Hexagonal Cr5CN4 from first principles

This crystal was derived from W5CN4 (P-6m2; itself made from WN by substitution) by replacing W by Cr.

Structure relaxed by PBEsol in the program VASP. Relaxed separately: the machine-learned potential MACE-MPA-0.

Computing times, on virtual CPUs of a shared server
Method | k-points | One run
PBEsol (VASP) | 14×14×3 | 2.5 min on 1 CPU
MACE-MPA-0 | n/a | under 1 s on 1 CPU
One run is the wall time to compute the 10-atom cell from scratch, at fixed geometry with those k-points, plus any analysis of its bands, orbitals and charges, which differs between methods.

The properties listed below are for a state with no moment on Cr. The formation energy's elemental references include diamond-cubic C. The density of states is a broadened average over interpolated bands, and can be 20% or more from the value at the Fermi level itself.

The crystal is hexagonal (P-6m2). Its primitive cell in POSCAR format:
Cr5CN4
1.0
2.6522 0 0
-1.3261 2.2969 0
0 0 12.8654
C N Cr
1 4 5
Direct
0.6667 0.3333 0.5
0.6667 0.3333 0.9001
0.6667 0.3333 0.0999
0.6667 0.3333 0.2993
0.6667 0.3333 0.7007
0 0 0
0 0 0.1994
0 0 0.3991
0 0 0.6009
0 0 0.8006

Property | Method and value
Formation energy (eV/atom) | PBEsol gives −0.657, MACE-MPA-0 gives −0.391
Volume per atom (Å³) | PBEsol gives 7.84, MACE-MPA-0 gives 7.96
Bulk modulus (GPa) | MACE-MPA-0 gives 289
Density of states at E_F (states/eV per atom) | PBEsol gives 0.63

It has no band gap in PBEsol, and the states at the Fermi level are mainly Cr d.

At 0 K, MACE-MPA-0 finds no imaginary vibration at the zone centre.